Relaxed structures: Ca2SnGeSe4

One point defect at a time was put into Ca2SnGeSe4: Sn vacancy; Li interstitial. The perfect cell has 32 atoms. Its lattice was held, and the atoms relaxed.

Ca2SnGeSe4 (P2/m), relaxed in PBEsol:
{"group": "P2/m", "cell": {"a": 7.15, "b": 4.123, "c": 7.208, "beta": 109.27}, "sites": [["Ca", "1a", 0, 0, 0], ["Ca", "1e", 0.5, 0.5, 0], ["Ge", "1g", 0.5, 0, 0.5], ["Se", "2m", 0.2591, 0, 0.7516], ["Se", "2n", 0.2603, 0.5, 0.2553], ["Sn", "1f", 0, 0.5, 0.5]]}

A neutral Sn vacancy in Ca2SnGeSe4 (P2/m), 32-atom cell, relaxed in r2SCAN:
{"group": "C2/m", "cell": {"a": 14.474, "b": 16.698, "c": 8.396, "beta": 125.11}, "sites": [["Ca", "2a", 0, 0, 0], ["Ca", "2b", 0, 0.5, 0], ["Ca", "4g", 0, 0.2449, 0], ["Ca", "8j", 0.2423, 0.3764, 0.9968], ["Ge", "8j", 0.2321, 0.3805, 0.5118], ["Se", "4i", 0.2427, 0, 0.7395], ["Se", "4i", 0.2462, 0.5, 0.7344], ["Se", "8j", 0.0087, 0.1158, 0.7475], ["Se", "8j", 0.0095, 0.371, 0.2498], ["Se", "8j", 0.2477, 0.2396, 0.2467], ["Sn", "2c", 0, 0, 0.5], ["Sn", "4h", 0, 0.2542, 0.5]]}

A neutral Sn vacancy in Ca2SnGeSe4 (P2/m), 32-atom cell, relaxed in PBEsol:
{"group": "C2/m", "cell": {"a": 14.3, "b": 16.493, "c": 8.311, "beta": 125.04}, "sites": [["Ca", "2a", 0, 0, 0], ["Ca", "2b", 0, 0.5, 0], ["Ca", "4g", 0, 0.2475, 0], ["Ca", "8j", 0.2436, 0.3765, 0.9919], ["Ge", "8j", 0.2383, 0.3794, 0.5058], ["Se", "4i", 0.2487, 0.5, 0.255], ["Se", "4i", 0.2494, 0.5, 0.735], ["Se", "8j", 0.0053, 0.1214, 0.753], ["Se", "8j", 0.0091, 0.3709, 0.2544], ["Se", "8j", 0.249, 0.255, 0.7458], ["Sn", "2c", 0, 0, 0.5], ["Sn", "4h", 0, 0.2524, 0.5]]}

A neutral Li interstitial in Ca2SnGeSe4 (P2/m), 32-atom cell, relaxed in r2SCAN:
33
Lattice="4.8292 0 6.868 -7.2369 8.3488 0.0003 -7.2369 -8.3488 0.0003" pbc="T T T"
Ca -10.826 2.102 0.013
Ca -3.589 2.199 0.013
Se -9.617 -4.027 1.61
Se -9.617 -0.021 1.61
Se -5.996 6.325 1.58
Se -5.972 -6.152 1.733
Se -2.466 -4.098 1.688
Se -5.836 -2.024 1.666
Se -2.466 0.05 1.688
Se -5.972 2.104 1.733
Li -3.916 6.325 2.864
Ge -4.615 -3.935 3.258
Sn -1.002 -2.024 3.343
Ge -4.615 -0.113 3.258
Sn -8.464 2.006 3.385
Sn -1.227 2.295 3.384
Sn -8.253 -2.024 3.546
Ge -5.016 -7.809 3.582
Ge -5.016 3.761 3.582
Se -3.592 -2.024 5.005
Se -3.644 -6.165 5.121
Se -7.189 -4.145 5.142
Se -7.189 0.097 5.142
Se 0.103 0.12 5.119
Se -3.644 2.118 5.121
Se -7.134 4.181 5.12
Se -3.476 6.325 5.246
Ca -5.986 -2.024 6.688
Ca -2.373 -4.069 6.82
Ca 1.321 -2.024 6.752
Ca -2.373 0.021 6.82
Ca -2.355 -8.266 6.854
Ca -2.355 4.218 6.854

A neutral Li interstitial in Ca2SnGeSe4 (P2/m), 32-atom cell, relaxed in PBEsol:
33
Lattice="4.7715 0 6.8042 -7.1499 8.2467 -0.0001 -7.1499 -8.2467 -0.0001" pbc="T T T"
Ca -10.69 2.097 0.012
Ca -3.54 2.151 0.012
Se -9.539 -3.983 1.621
Se -9.539 -0.015 1.621
Se -5.893 6.247 1.584
Se -5.883 -6.087 1.729
Se -2.413 -4.056 1.672
Se -5.803 -1.999 1.679
Se -2.413 0.058 1.672
Se -5.883 2.089 1.729
Li -3.758 6.247 2.773
Ge -4.643 -3.977 3.328
Sn -1.061 -1.999 3.309
Ge -4.643 -0.022 3.328
Sn -8.36 2.056 3.331
Sn -1.21 2.192 3.332
Ge -4.917 -7.837 3.533
Sn -8.112 -1.999 3.457
Ge -4.917 3.839 3.533
Se -3.615 -6.087 5.04
Se -3.549 -1.999 4.961
Se -3.615 2.089 5.04
Se -7.037 -4.11 5.054
Se -7.037 0.111 5.054
Se 0.088 0.108 5.076
Se -7.062 4.14 5.076
Se -3.486 6.247 5.171
Ca -5.909 -1.999 6.609
Ca 1.28 -1.999 6.725
Ca -2.355 -4.022 6.775
Ca -2.355 0.023 6.775
Ca -9.468 0.078 6.777
Ca -2.318 4.17 6.777
